Monoclinic KNaZnO2 from first principles

KNaZnO2 was built from KLiZnO2 (C2/m) by replacing Li by Na.

The geometry is from r2SCAN (VASP, 520 eV cutoff) under symmetry constraints. Values from PBEsol (VASP) and the machine-learned potential MACE-MPA-0 follow a separate relaxation.

Computing times, on virtual CPUs of a shared Intel Xeon server
Method | k-points | One run
r2SCAN (VASP) | 10×10×10 | 11 min on 16 CPUs
PBEsol (VASP) | 10×10×10 | 3.3 min on 12 CPUs
MACE-MPA-0 | n/a | under 1 s on 1 CPU
One run is the wall time to compute the 10-atom cell from scratch, at fixed geometry with those k-points, plus any analysis of its bands, orbitals and charges, which differs between methods.

The crystal is monoclinic (C2/m). Its primitive cell in extended XYZ format, in Å:
10
Lattice="0 -3.4696 0 3.2265 1.7348 5.2174 -5.4462 1.7348 4.597" pbc="T T T"
Na 0.667 0 6.508
Na -2.887 0 3.306
O -1.51 -1.735 3.368
O -0.709 1.735 6.446
O -3.391 0 5.482
O 1.172 0 4.332
K -2.392 0 7.982
K 0.172 0 1.832
Zn 0.119 -1.735 4.471
Zn -2.339 1.735 5.344

K has 5 O at 2.69 to 2.86 Å.

At 0 K, MACE-MPA-0 finds no imaginary vibration in a supercell of 40 atoms.

Property | r2SCAN | PBEsol | MACE-MPA-0
Band gap (eV) | 2.05 | 1.46 | n/a
Formation energy (eV/atom) | −1.498 | −1.346 | −1.411
Volume per atom (Å³) | 15.00 | 15.11 | 15.78
Bulk modulus (GPa) | n/a | n/a | 45
Harmonic-mean electron mass (m_e) | 0.337 | n/a | n/a

In r2SCAN the gap is direct; the valence edge is mainly O p; the conduction edge is mainly Zn s and O s.